Relaxed structures from a DFT study of Hf on Cd's site in CdS (F-43m)

They can include metastable forms and reference structures, such as a clean host or a free molecule. Learned potentials proposed many of the starting structures, and made any amorphous part.

A periodic cell (Cd26HfS27, charge +2), relaxed in r2SCAN:
54
Lattice="-8.8163 0 8.8163 0 8.8163 8.8163 -8.8163 8.8163 0" pbc="T T T"
Cd -2.991 2.995 0.071
Cd -5.825 5.835 0.055
Cd -5.876 2.946 2.943
Cd -2.945 5.882 2.946
Cd -2.985 0.069 2.99
Cd -0.069 2.996 2.987
Cd -8.755 5.826 2.995
Cd -5.833 8.767 2.983
S -4.406 4.402 4.41
S -7.352 7.354 4.419
S -10.273 10.276 4.423
Cd -5.823 0.069 5.821
Cd -8.754 2.987 5.834
Cd -0.059 5.835 5.826
Cd -2.985 8.765 5.833
Cd -2.939 2.947 5.878
Cd -11.741 5.9 5.889
Cd -5.871 5.879 5.871
Cd -8.813 8.82 5.907
Cd -5.897 11.748 5.893
S -10.285 7.348 7.346
S -7.348 10.284 7.349
S -7.356 4.421 7.354
S -4.419 7.354 7.354
S -13.211 10.274 7.356
S -10.275 13.215 7.357
Cd -5.829 2.994 8.745
Cd -2.989 5.834 8.759
Cd -8.817 5.917 8.814
Cd -11.724 8.822 8.818
Cd -5.908 8.823 8.815
Cd -8.815 11.736 8.816
Hf -8.81 17.593 8.822
S -16.248 10.207 10.196
S -10.228 16.22 10.23
S -10.277 4.423 10.278
S -7.347 7.348 10.285
S -13.213 7.356 10.28
S -10.283 10.286 10.284
S -4.42 10.275 10.28
S -13.227 13.219 10.295
S -7.351 13.213 10.278
Cd -5.893 5.899 11.739
Cd -8.817 8.823 11.723
Cd -11.742 11.746 11.737
S -10.278 7.358 13.215
S -13.225 10.3 13.227
S -7.357 10.276 13.214
S -16.153 13.221 13.222
S -10.298 13.216 13.229
S -13.221 16.154 13.221
S -13.22 13.219 16.152
S -16.218 16.226 16.221
S -10.193 10.198 16.26

A periodic cell (Cd63HfS64, charge +2), relaxed in r2SCAN:
128
Lattice="-11.755 0 11.755 0 11.755 11.755 -11.755 11.755 0" pbc="T T T"
Cd -5.877 5.879 0.002
Cd -2.997 2.998 0.066
Cd -8.76 8.762 0.058
Cd -2.995 0.061 2.997
Cd -5.893 2.952 2.952
Cd -0.063 2.998 2.996
Cd -8.805 5.865 2.95
Cd -2.952 5.897 2.952
Cd -11.696 8.758 2.999
Cd -5.864 8.809 2.95
Cd -8.764 11.699 2.992
S -4.406 4.406 4.408
S -7.348 7.348 4.408
S -10.294 10.294 4.42
S -13.215 13.215 4.421
Cd -5.877 0.003 5.877
Cd -8.806 2.952 5.863
Cd -2.95 2.953 5.893
Cd -11.754 5.877 5.881
Cd -5.878 5.88 5.878
Cd -0.002 5.88 5.877
Cd -14.692 8.82 5.896
Cd -8.805 8.808 5.892
Cd -2.951 8.809 5.864
Cd -11.754 11.757 5.923
Cd -5.879 11.756 5.878
Cd -8.82 14.694 5.895
S -7.348 4.406 7.349
S -10.291 7.346 7.347
S -4.407 7.348 7.349
S -7.346 10.291 7.347
S -16.164 13.218 7.346
S -13.219 16.164 7.347
S -13.228 10.282 7.355
S -10.283 13.228 7.356
Cd -8.757 0.061 8.756
Cd -11.696 2.993 8.764
Cd -5.862 2.952 8.805
Cd -14.691 5.896 8.819
Cd -8.805 5.895 8.805
Cd -2.95 5.866 8.806
Cd -17.615 8.82 8.818
Cd -11.75 8.824 8.821
Cd -5.892 8.808 8.806
Cd -0.059 8.762 8.759
Cd -2.994 11.698 8.764
Cd -14.689 11.763 8.821
Cd -8.822 11.752 8.822
Cd -11.761 14.691 8.822
Cd -5.896 14.694 8.82
Cd -8.819 17.617 8.819
S -10.296 4.42 10.296
S -7.346 7.345 10.292
S -13.229 7.355 10.282
S -16.156 10.282 10.282
S -10.286 10.286 10.287
S -4.42 10.294 10.296
S -19.09 13.214 10.294
S -13.223 13.223 10.287
S -7.355 13.228 10.284
S -16.164 16.164 10.292
S -10.283 16.156 10.283
S -13.215 19.091 10.295
Cd -8.761 2.997 11.692
Cd -8.821 8.824 11.75
Cd -2.996 8.761 11.698
Cd -14.688 14.691 11.749
Cd -11.755 5.928 11.755
Cd -5.879 5.879 11.754
Cd -14.69 8.824 11.761
Cd -17.587 11.757 11.755
Cd -11.755 11.757 11.755
Cd -5.924 11.758 11.756
Cd -8.822 14.692 11.761
Cd -11.755 17.591 11.755
Hf -11.753 23.493 11.758
S -22.121 13.146 13.145
S -13.216 4.422 13.216
S -16.165 7.346 13.22
S -10.282 7.355 13.229
S -19.091 10.295 13.216
S -13.224 10.286 13.224
S -7.354 10.282 13.229
S -16.155 13.228 13.227
S -10.286 13.223 13.224
S -4.42 13.214 13.218
S -19.112 16.153 13.234
S -13.227 16.155 13.227
S -7.345 16.163 13.22
S -16.156 19.107 13.236
S -10.293 19.09 13.216
S -13.152 22.11 13.155
Cd -8.819 5.896 14.691
Cd -11.761 8.824 14.689
Cd -5.895 8.82 14.692
Cd -14.689 11.752 14.688
Cd -8.821 11.763 14.689
Cd -17.617 14.693 14.691
Cd -11.749 14.691 14.688
Cd -14.692 17.616 14.692
S -13.219 7.347 16.165
S -16.164 10.292 16.165
S -10.282 10.282 16.156
S -19.112 13.234 16.155
S -13.228 13.228 16.155
S -7.346 13.218 16.166
S -22.031 16.154 16.155
S -16.166 16.163 16.165
S -10.291 16.163 16.165
S -19.1 19.099 16.165
S -13.235 19.106 16.158
S -16.155 22.028 16.156
Cd -8.819 8.82 17.614
Cd -11.756 11.757 17.587
Cd -14.692 14.693 17.616
Cd -17.633 17.634 17.632
S -13.216 10.295 19.091
S -16.155 13.234 19.112
S -10.296 13.214 19.091
S -19.1 16.164 19.101
S -13.235 16.151 19.113
S -22.03 19.109 19.109
S -16.164 19.098 19.101
S -19.108 22.028 19.109
S -16.154 16.153 22.032
S -19.109 19.108 22.031
S -13.144 13.141 22.126
S -22.111 22.112 22.112

A periodic cell (Cd26HfS27, charge +2), relaxed in HSE06:
54
Lattice="-8.8163 0 8.8163 0 8.8163 8.8163 -8.8163 8.8163 0" pbc="T T T"
Cd -2.991 2.995 0.071
Cd -5.825 5.835 0.055
Cd -5.876 2.946 2.943
Cd -2.945 5.882 2.946
Cd -2.985 0.069 2.99
Cd -0.069 2.996 2.987
Cd -8.755 5.826 2.995
Cd -5.833 8.767 2.983
S -4.406 4.402 4.41
S -7.352 7.354 4.419
S -10.273 10.276 4.423
Cd -5.823 0.069 5.821
Cd -8.754 2.987 5.834
Cd -0.059 5.835 5.826
Cd -2.985 8.765 5.833
Cd -2.939 2.947 5.878
Cd -11.741 5.9 5.889
Cd -5.871 5.879 5.871
Cd -8.813 8.82 5.907
Cd -5.897 11.748 5.893
S -10.285 7.348 7.346
S -7.348 10.284 7.349
S -7.356 4.421 7.354
S -4.419 7.354 7.354
S -13.211 10.274 7.356
S -10.275 13.215 7.357
Cd -5.829 2.994 8.745
Cd -2.989 5.834 8.759
Cd -8.817 5.917 8.814
Cd -11.724 8.822 8.818
Cd -5.908 8.823 8.815
Cd -8.815 11.736 8.816
Hf -8.81 17.593 8.822
S -16.248 10.207 10.196
S -10.228 16.22 10.23
S -10.277 4.423 10.278
S -7.347 7.348 10.285
S -13.213 7.356 10.28
S -10.283 10.286 10.284
S -4.42 10.275 10.28
S -13.227 13.219 10.295
S -7.351 13.213 10.278
Cd -5.893 5.899 11.739
Cd -8.817 8.823 11.723
Cd -11.742 11.746 11.737
S -10.278 7.358 13.215
S -13.225 10.3 13.227
S -7.357 10.276 13.214
S -16.153 13.221 13.222
S -10.298 13.216 13.229
S -13.221 16.154 13.221
S -13.22 13.219 16.152
S -16.218 16.226 16.221
S -10.193 10.198 16.26

A periodic cell (Cd26HfS27, charge +1, net moment 1 μB), relaxed in HSE06:
54
Lattice="-8.8163 0 8.8163 0 8.8163 8.8163 -8.8163 8.8163 0" pbc="T T T"
Cd -2.984 2.99 0.061
Cd -5.826 5.835 0.053
Cd -5.876 2.944 2.942
Cd -2.943 5.882 2.945
Cd -2.985 0.067 2.988
Cd -0.06 2.991 2.983
Cd -8.761 5.829 2.992
Cd -5.832 8.772 2.984
S -4.407 4.403 4.409
S -7.352 7.356 4.418
S -10.272 10.274 4.421
Cd -5.827 0.067 5.825
Cd -8.761 2.985 5.837
Cd -0.056 5.836 5.826
Cd -2.984 8.773 5.834
Cd -2.939 2.945 5.876
Cd -11.74 5.895 5.892
Cd -5.873 5.88 5.872
Cd -8.81 8.82 5.907
Cd -5.892 11.748 5.89
S -10.284 7.349 7.347
S -7.348 10.287 7.349
S -7.357 4.42 7.355
S -4.418 7.357 7.354
S -13.211 10.273 7.358
S -10.276 13.214 7.355
Cd -5.834 2.988 8.755
Cd -2.989 5.835 8.762
Cd -8.817 5.914 8.815
Cd -11.724 8.822 8.82
Cd -5.907 8.822 8.812
Cd -8.815 11.739 8.816
Hf -8.811 17.598 8.822
S -16.25 10.207 10.196
S -10.224 16.225 10.225
S -10.276 4.421 10.277
S -7.348 7.349 10.284
S -13.212 7.358 10.28
S -10.283 10.288 10.284
S -4.419 10.273 10.277
S -13.228 13.219 10.297
S -7.352 13.213 10.28
Cd -5.894 5.895 11.737
Cd -8.82 8.823 11.724
Cd -11.744 11.746 11.742
S -10.278 7.36 13.216
S -13.224 10.303 13.226
S -7.359 10.273 13.214
S -16.15 13.221 13.222
S -10.298 13.216 13.23
S -13.223 16.151 13.223
S -13.22 13.219 16.151
S -16.223 16.228 16.225
S -10.193 10.199 16.263

A periodic cell (Cd26HfS27, charge +2), relaxed in DD-RSH-CAM:
54
Lattice="-8.8163 0 8.8163 0 8.8163 8.8163 -8.8163 8.8163 0" pbc="T T T"
Cd -2.991 2.995 0.071
Cd -5.825 5.835 0.055
Cd -5.876 2.946 2.943
Cd -2.945 5.882 2.946
Cd -2.985 0.069 2.99
Cd -0.069 2.996 2.987
Cd -8.755 5.826 2.995
Cd -5.833 8.767 2.983
S -4.406 4.402 4.41
S -7.352 7.354 4.419
S -10.273 10.276 4.423
Cd -5.823 0.069 5.821
Cd -8.754 2.987 5.834
Cd -0.059 5.835 5.826
Cd -2.985 8.765 5.833
Cd -2.939 2.947 5.878
Cd -11.741 5.9 5.889
Cd -5.871 5.879 5.871
Cd -8.813 8.82 5.907
Cd -5.897 11.748 5.893
S -10.285 7.348 7.346
S -7.348 10.284 7.349
S -7.356 4.421 7.354
S -4.419 7.354 7.354
S -13.211 10.274 7.356
S -10.275 13.215 7.357
Cd -5.829 2.994 8.745
Cd -2.989 5.834 8.759
Cd -8.817 5.917 8.814
Cd -11.724 8.822 8.818
Cd -5.908 8.823 8.815
Cd -8.815 11.736 8.816
Hf -8.81 17.593 8.822
S -16.248 10.207 10.196
S -10.228 16.22 10.23
S -10.277 4.423 10.278
S -7.347 7.348 10.285
S -13.213 7.356 10.28
S -10.283 10.286 10.284
S -4.42 10.275 10.28
S -13.227 13.219 10.295
S -7.351 13.213 10.278
Cd -5.893 5.899 11.739
Cd -8.817 8.823 11.723
Cd -11.742 11.746 11.737
S -10.278 7.358 13.215
S -13.225 10.3 13.227
S -7.357 10.276 13.214
S -16.153 13.221 13.222
S -10.298 13.216 13.229
S -13.221 16.154 13.221
S -13.22 13.219 16.152
S -16.218 16.226 16.221
S -10.193 10.198 16.26

A periodic cell (Cd26HfS27, charge +1, net moment 1 μB), relaxed in DD-RSH-CAM:
54
Lattice="-8.8163 0 8.8163 0 8.8163 8.8163 -8.8163 8.8163 0" pbc="T T T"
Cd -2.984 2.99 0.061
Cd -5.826 5.835 0.053
Cd -5.876 2.944 2.942
Cd -2.943 5.882 2.945
Cd -2.985 0.067 2.988
Cd -0.06 2.991 2.983
Cd -8.761 5.829 2.992
Cd -5.832 8.772 2.984
S -4.407 4.403 4.409
S -7.352 7.356 4.418
S -10.272 10.274 4.421
Cd -5.827 0.067 5.825
Cd -8.761 2.985 5.837
Cd -0.056 5.836 5.826
Cd -2.984 8.773 5.834
Cd -2.939 2.945 5.876
Cd -11.74 5.895 5.892
Cd -5.873 5.88 5.872
Cd -8.81 8.82 5.907
Cd -5.892 11.748 5.89
S -10.284 7.349 7.347
S -7.348 10.287 7.349
S -7.357 4.42 7.355
S -4.418 7.357 7.354
S -13.211 10.273 7.358
S -10.276 13.214 7.355
Cd -5.834 2.988 8.755
Cd -2.989 5.835 8.762
Cd -8.817 5.914 8.815
Cd -11.724 8.822 8.82
Cd -5.907 8.822 8.812
Cd -8.815 11.739 8.816
Hf -8.811 17.598 8.822
S -16.25 10.207 10.196
S -10.224 16.225 10.225
S -10.276 4.421 10.277
S -7.348 7.349 10.284
S -13.212 7.358 10.28
S -10.283 10.288 10.284
S -4.419 10.273 10.277
S -13.228 13.219 10.297
S -7.352 13.213 10.28
Cd -5.894 5.895 11.737
Cd -8.82 8.823 11.724
Cd -11.744 11.746 11.742
S -10.278 7.36 13.216
S -13.224 10.303 13.226
S -7.359 10.273 13.214
S -16.15 13.221 13.222
S -10.298 13.216 13.23
S -13.223 16.151 13.223
S -13.22 13.219 16.151
S -16.223 16.228 16.225
S -10.193 10.199 16.263
